PdCoSi (Pm)

PdCoSi was modelled from RuCoSi (Pm; itself made from Co2Si by substitution) by replacing Ru by Pd.

Method
PBEsol: plane-wave DFT (VASP), gave the structure
SevenNet-0: machine-learned potential, relaxed for itself

Computing times, on virtual CPUs of a shared server
Method | k-points | One run
PBEsol (VASP) | 6×9×5 | 2 min on 4 CPUs
SevenNet-0 | n/a | 1 s on 1 CPU
One run is the wall time to compute the 12-atom cell from scratch, at fixed geometry with those k-points, plus any analysis of its bands, orbitals and charges, which differs between methods.

The density of states is a broadened average over interpolated bands, and can be 20% or more from the value at the Fermi level itself. The orbitals' densities at the program's own Fermi level add up to more than the PBEsol density of states. Two such values in three are over 10% too low, and some by half. The properties listed below are for a state with no moment on Co.

Structure
data_PdCoSi
_symmetry_space_group_name_H-M 'Pm'
_symmetry_Int_Tables_number 6
_cell_length_a 5.673
_cell_length_b 3.697
_cell_length_c 7.003
_cell_angle_alpha 90
_cell_angle_beta 91.61
_cell_angle_gamma 90
loop_
_atom_site_label
_atom_site_fract_x
_atom_site_fract_y
_atom_site_fract_z
Si1 0.2465 0 0.8894
Si2 0.7399 0.5 0.1148
Si3 0.7618 0 0.6362
Si4 0.2447 0.5 0.3602
Co1 0.8531 0.5 0.4383
Co2 0.3461 0.5 0.0554
Co3 0.6435 0 0.9388
Co4 0.9533 0.5 0.8292
Pd1 0.1572 0 0.5648
Pd2 0.5435 0 0.3179
Pd3 0.4822 0.5 0.6819
Pd4 0.0282 0 0.1731

Properties
Method | Formation energy (eV/atom) | Volume per atom (Å³) | Bulk modulus (GPa) | Density of states within 0.4 eV of E_F (states/eV per atom)
PBEsol | −0.562 | 12.23 | n/a | 0.68
SevenNet-0 | −0.544 | 12.78 | 188 | n/a

It has no band gap in PBEsol, and the states at the Fermi level are mainly Co d.

Stability
At 0 K, SevenNet-0 finds no imaginary vibration in a supercell of 24 atoms.